Relaxed structures: MnNi2Ga3

Films of MnNi2Ga3 were cut with (110) or (101) faces. Each has the bulk's composition, and bare surfaces. Indices refer to the conventional cell of the ordered crystal (P4/mmm). On the tetragonal axes of the simpler crystal in which Mn and Ni aren't told apart, (110) is of the type {110} and (101) is of the type {301}. The in-plane lattice was held at the bulk's, and all atoms relaxed.

The (101) surface of MnNi2Ga3 (P4/mmm), 10.5 Å film, spin-polarized, relaxed in r2SCAN:
24
Lattice="9.9456 0 0 0 2.8191 0 0 0 22.678" pbc="T T F"
Ga 1.375 1.41 6.447
Ni 6.205 0 6.577
Ga 4.354 1.41 7.027
Mn 9.247 0 7.215
Ni 2.637 0 8.07
Ga 7.231 1.41 8.171
Ni 5.294 0 9.076
Ga 0.763 1.41 9.122
Ga 3.489 1.41 9.926
Mn 8.593 0 10.024
Ga 6.421 1.41 10.781
Ni 1.727 0 10.998
Ni 4.566 0 11.68
Ga 9.817 1.41 11.897
Mn 7.645 0 12.654
Ga 2.803 1.41 12.752
Ni 0.999 0 13.602
Ga 5.53 1.41 13.556
Ga 9.007 1.41 14.507
Ni 3.655 0 14.608
Mn 6.991 0 15.463
Ga 1.938 1.41 15.651
Ni 0.088 0 16.101
Ga 4.917 1.41 16.231

The (101) surface of MnNi2Ga3 (P4/mmm), 10.5 Å film, spin-polarized, relaxed in PBEsol:
24
Lattice="10.0922 0 0 0 2.7349 0 0 0 22.678" pbc="T T F"
Ga 1.082 1.367 6.551
Ni 6.036 0 6.688
Ga 4.181 1.367 7.11
Mn 9.4 0 7.59
Ni 2.406 0 8.124
Ga 7.37 1.367 8.106
Ni 5.484 0 9.174
Ga 0.618 1.367 9.283
Ga 3.551 1.367 9.871
Mn 8.595 0 10.011
Ga 6.59 1.367 10.862
Ni 1.806 0 11.013
Ni 4.579 0 11.665
Ga 9.887 1.367 11.816
Mn 7.883 0 12.667
Ga 2.834 1.367 12.807
Ga 5.767 1.367 13.395
Ni 0.901 0 13.504
Ni 3.979 0 14.554
Ga 9.107 1.367 14.572
Mn 7.078 0 15.088
Ga 2.204 1.367 15.568
Ni 0.349 0 15.99
Ga 5.303 1.367 16.127
